Tetragonal BaCa3Zr4O12 from first principles

This crystal was built from BaZrO3 (I4/mcm) by replacing 75% of the Ba by Ca in an ordered pattern.

We optimised the atoms and lattice with plane-wave r2SCAN in VASP, keeping the symmetry. We then ran the hybrid HSE03 (VASP) on the result. For comparison we relaxed it with PBEsol (Quantum ESPRESSO).

Computing times, on virtual CPUs of a shared AMD EPYC server
Method | k-points | One run
r2SCAN (VASP) | 4×4×3 | not given
r2SCAN (GPAW) | 4×4×3 | not given
PBEsol (Quantum ESPRESSO) | 4×4×3 | 3.4 min on 4 CPUs
rSCAN (Quantum ESPRESSO) | 4×4×3 | 5.4 min on 16 CPUs
HSE03 (VASP) | 2×2×2 | not given
One run is the wall time to compute the 20-atom cell from scratch, at fixed geometry with those k-points, plus any analysis of its bands, orbitals and charges, which differs between methods.

A machine-learned potential finds that this structure, once disturbed, distorts and gains at least 24 meV per atom.

The crystal is tetragonal (P-42m). Its primitive cell in POSCAR format:
BaCa3Zr4O12
1.0
0 -5.7232 0
0 0 -5.7232
8.3234 0 0
O Zr Ca Ba
12 4 3 1
Direct
0 0 0.75
0.5 0.5 0.25
0 0 0.25
0.5 0.5 0.75
0.3196 0.8196 0.9945
0.8144 0.3144 0.4801
0.1856 0.6856 0.4801
0.6804 0.1804 0.9945
0.6804 0.8196 0.5055
0.1856 0.3144 0.0199
0.8144 0.6856 0.0199
0.3196 0.1804 0.5055
0 0 0.0036
0.5 0.5 0.4964
0 0 0.4964
0.5 0.5 0.0036
0 0.5 0.25
0.5 0 0.75
0.5 0 0.25
0 0.5 0.75

At 0 K, the machine-learned potential SevenNet-l3i5+D3(BJ) finds it unstable, with imaginary vibration at the zone centre (down to 151i cm⁻¹).

Property | r2SCAN | HSE03 | PBEsol
Band gap (eV) | 4.28 | 5.04 | 3.75
Formation energy (eV/atom) | −3.578 | n/a | −3.339
Volume per atom (Å³) | 13.63 | n/a | 13.41
Harmonic-mean electron mass (m_e) | 0.889 | n/a | 0.930

In r2SCAN the gap is direct in this ordered cell; the valence edge is mainly O p; the conduction edge is mainly Zr d.